Ba7As3N2 (I4/mmm)

This crystal was derived from Ba7Bi3O2 (I4/mmm) by replacing O by N, then replacing Bi by As.

How was it computed?
The geometry is from r2SCAN (VASP, 520 eV cutoff) under symmetry constraints. Values from PBEsol (VASP) and the machine-learned potential PET-MAD-S 1.6 follow a separate relaxation.

Computing times, on virtual CPUs of a shared Intel Xeon server
Method | k-points | One run
r2SCAN (VASP) | 6×6×6 | 4 min on 12 CPUs
PBEsol (VASP) | 6×6×6 | 3.1 min on 6 CPUs
PET-MAD-S 1.6 | n/a | under 1 s on 1 CPU
One run is the wall time to compute the 12-atom cell from scratch, at fixed geometry with those k-points, plus any analysis of its bands, orbitals and charges, which differs between methods.

A machine-learned potential finds that this structure, once disturbed, distorts and gains at least 20 meV per atom. The density of states is a broadened average over interpolated bands, and can be 20% or more from the value at the Fermi level itself.

Where are the atoms?
The crystal is tetragonal (I4/mmm). Its primitive cell in fractional coordinates:
a, b, c = 5.264, 5.264, 14.581 Å; α, β, γ = 100.4°, 79.6°, 90°
N 0.0995 0.9005 0.801
N 0.9005 0.0995 0.199
Ba 0 0 0
Ba 0.2042 0.7958 0.5916
Ba 0.7958 0.2042 0.4084
Ba 0.5999 0.9001 0.8002
Ba 0.4001 0.0999 0.1998
Ba 0.0999 0.4001 0.8002
Ba 0.9001 0.5999 0.1998
As 0.5 0.5 0
As 0.3213 0.6787 0.3573
As 0.6787 0.3213 0.6427

What is known of its stability?
At 0 K, PET-MAD-S 1.6 finds it unstable, with imaginary vibration at the zone centre (down to 129i cm⁻¹).

What does the calculation predict?
Property | r2SCAN | PBEsol | PET-MAD-S 1.6
Formation energy (eV/atom) | −1.041 | −0.871 | −1.038
Volume per atom (Å³) | 32.56 | 31.29 | 32.41
Density of states within 0.4 eV of E_F (states/eV per atom) | 0.55 | 0.50 | n/a

It has no band gap in r2SCAN, and the states at the Fermi level are mainly N p and As p.